Monoclinic CdP2O6 from first principles

This crystal was derived from CdV2O6 (C2/m) by replacing V by P.

Structure relaxed by PBEsol in the program VASP.

Computing times, on virtual CPUs of a shared server
Method | k-points | One run
PBEsol (VASP) | 7×7×4 | 5.2 min on 1 CPU
One run is the wall time to compute the 9-atom cell from scratch, at fixed geometry with those k-points, plus any analysis of its bands, orbitals and charges, which differs between methods.

The formation energy's elemental references include orthorhombic P.

Monoclinic, C2/m (No. 12), with a = 8.560 Å, b = 3.484 Å, c = 6.841 Å, β = 116.5°
O 4i (0.011, 0, 0.663), 4i (0.679, 0, 0.166), 4i (0.303, 0, 0.451)
P 4i (0.172, 0, 0.594)
Cd 2a (0, 0, 0)

Cd has 6 O at 2.26 to 2.35 Å; P has 6 O at 1.57 to 1.80 Å.

Property | PBEsol
Band gap (eV) | 3.17
Formation energy (eV/atom) | −1.792
Volume per atom (Å³) | 10.14
Harmonic-mean electron mass (m_e) | 0.362

In PBEsol the gap is indirect; the valence edge is mainly O p; the conduction edge is mainly O s, P s and Cd s. The machine-learned potential MACE-MPA-0 has no result, as it relaxes the parent to another structure.